Relaxed structures: NbOCl3

Hydrostatic pressure was applied to NbOCl3. The atoms and the lattice relaxed at each pressure.

NbOCl3 (P42/mnm), unstable to distortion according to a learned potential, relaxed in LDA (SIESTA):
{"group": "P4_2/mnm", "cell": {"a": 10.457, "c": 3.782}, "sites": [["Cl", "4g", 0.1106, 0.8894, 0], ["Cl", "8i", 0.1107, 0.3459, 0], ["Nb", "4f", 0.1298, 0.1298, 0], ["O", "4g", 0.115, 0.115, 0.5]]}

NbOCl3 (P42/mnm), at 1.5 GPa, relaxed in r2SCAN+D3(BJ) (VASP):
{"group": "P4_2/mnm", "cell": {"a": 10.574, "c": 3.78}, "sites": [["Cl", "4g", 0.1101, 0.8899, 0], ["Cl", "8i", 0.1109, 0.344, 0], ["Nb", "4f", 0.1303, 0.1303, 0], ["O", "4g", 0.1143, 0.1143, 0.5]]}

NbOCl3 (P42/mnm), at 1.5 GPa, relaxed in rev-vdW-DF2 (VASP):
{"group": "P4_2/mnm", "cell": {"a": 10.547, "c": 3.797}, "sites": [["Cl", "4g", 0.1108, 0.8892, 0], ["Cl", "8i", 0.1113, 0.3456, 0], ["Nb", "4f", 0.1305, 0.1305, 0], ["O", "4g", 0.1149, 0.1149, 0.5]]}

NbOCl3 (P42/mnm), at 1.5 GPa, relaxed in LDA (SIESTA):
{"group": "P4_2/mnm", "cell": {"a": 10.211, "c": 3.771}, "sites": [["Cl", "4g", 0.1138, 0.8862, 0], ["Cl", "8i", 0.1133, 0.3524, 0], ["Nb", "4f", 0.1315, 0.1315, 0], ["O", "4g", 0.1155, 0.1155, 0.5]]}

NbOCl3 (P42/mnm), at 3 GPa, relaxed in r2SCAN+D3(BJ) (VASP):
{"group": "P4_2/mnm", "cell": {"a": 10.358, "c": 3.769}, "sites": [["Cl", "4g", 0.1125, 0.8875, 0], ["Cl", "8i", 0.1128, 0.3497, 0], ["Nb", "4f", 0.132, 0.132, 0], ["O", "4g", 0.1152, 0.1152, 0.5]]}

NbOCl3 (P42/mnm), at 3 GPa, relaxed in rev-vdW-DF2 (VASP):
{"group": "P4_2/mnm", "cell": {"a": 10.328, "c": 3.786}, "sites": [["Cl", "4g", 0.1133, 0.8867, 0], ["Cl", "8i", 0.1134, 0.3514, 0], ["Nb", "4f", 0.132, 0.132, 0], ["O", "4g", 0.1155, 0.1155, 0.5]]}

NbOCl3 (P42/mnm), at 3 GPa, relaxed in LDA (SIESTA):
{"group": "P4_2/mnm", "cell": {"a": 10.04, "c": 3.763}, "sites": [["Cl", "4g", 0.1159, 0.8841, 0], ["Cl", "8i", 0.115, 0.3571, 0], ["Nb", "4f", 0.1327, 0.1327, 0], ["O", "4g", 0.1159, 0.1159, 0.5]]}

NbOCl3 (P42/mnm), at 4.5 GPa, relaxed in r2SCAN+D3(BJ) (VASP):
{"group": "P4_2/mnm", "cell": {"a": 10.199, "c": 3.76}, "sites": [["Cl", "4g", 0.1143, 0.8857, 0], ["Cl", "8i", 0.1142, 0.3539, 0], ["Nb", "4f", 0.1331, 0.1331, 0], ["O", "4g", 0.1154, 0.1154, 0.5]]}

NbOCl3 (P42/mnm), at 4.5 GPa, relaxed in rev-vdW-DF2 (VASP):
{"group": "P4_2/mnm", "cell": {"a": 10.163, "c": 3.777}, "sites": [["Cl", "4g", 0.1153, 0.8847, 0], ["Cl", "8i", 0.1148, 0.3556, 0], ["Nb", "4f", 0.1331, 0.1331, 0], ["O", "4g", 0.1158, 0.1158, 0.5]]}

NbOCl3 (P42/mnm), at 4.5 GPa, relaxed in LDA (SIESTA):
{"group": "P4_2/mnm", "cell": {"a": 9.912, "c": 3.754}, "sites": [["Cl", "4g", 0.1178, 0.8822, 0], ["Cl", "8i", 0.1161, 0.3602, 0], ["Nb", "4f", 0.1333, 0.1333, 0], ["O", "4g", 0.1155, 0.1155, 0.5]]}
